Relaxed structures: Nb2Mo4Co7

In Nb2Mo4Co7, every Nb atom was replaced by Ti or Ta. Each began in the structure of Nb2Mo4Co7, and the atoms and the lattice relaxed within its symmetry.

Nb2Mo4Co7 (R3m), spin-polarized, relaxed in PBEsol:
{"group": "R3m", "cell": {"a": 4.73, "c": 25.309}, "sites": [["Co", "3a", 0, 0, 0.0002], ["Co", "9b", 0.1674, 0.3348, 0.7433], ["Co", "9b", 0.1676, 0.3353, 0.9236], ["Mo", "3a", 0, 0, 0.1654], ["Mo", "3a", 0, 0, 0.3477], ["Mo", "3a", 0, 0, 0.451], ["Mo", "3a", 0, 0, 0.5483], ["Nb", "3a", 0, 0, 0.6526], ["Nb", "3a", 0, 0, 0.8342]]}

Nb2Mo4Co7 (R3m), spin-polarized, relaxed in r2SCAN (doubtful):
{"group": "R3m", "cell": {"a": 4.801, "c": 25.851}, "sites": [["Co", "3a", 0, 0, 0.9998], ["Co", "9b", 0.0017, 0.5009, 0.4092], ["Co", "9b", 0.1686, 0.3371, 0.9245], ["Mo", "3a", 0, 0, 0.1684], ["Mo", "3a", 0, 0, 0.3498], ["Mo", "3a", 0, 0, 0.4516], ["Mo", "3a", 0, 0, 0.545], ["Nb", "3a", 0, 0, 0.6509], ["Nb", "3a", 0, 0, 0.8334]]}

Ti2Mo4Co7 (R3m), relaxed in r2SCAN:
{"group": "R3m", "cell": {"a": 4.723, "c": 25.154}, "sites": [["Co", "3a", 0, 0, 0.0008], ["Co", "9b", 0.0004, 0.5002, 0.5903], ["Co", "9b", 0.1668, 0.3335, 0.7435], ["Mo", "3a", 0, 0, 0.1649], ["Mo", "3a", 0, 0, 0.3448], ["Mo", "3a", 0, 0, 0.4515], ["Mo", "3a", 0, 0, 0.5489], ["Ti", "3a", 0, 0, 0.6536], ["Ti", "3a", 0, 0, 0.8341]]}

Ta2Mo4Co7 (R3m), spin-polarized, relaxed in r2SCAN (doubtful):
{"group": "R3m", "cell": {"a": 4.798, "c": 25.782}, "sites": [["Co", "3a", 0, 0, 0.0001], ["Co", "9b", 0.0036, 0.5018, 0.4088], ["Co", "9b", 0.1678, 0.3356, 0.9241], ["Mo", "3a", 0, 0, 0.455], ["Mo", "3a", 0, 0, 0.5483], ["Mo", "3a", 0, 0, 0.6509], ["Mo", "3a", 0, 0, 0.8319], ["Ta", "3a", 0, 0, 0.1664], ["Ta", "3a", 0, 0, 0.3486]]}
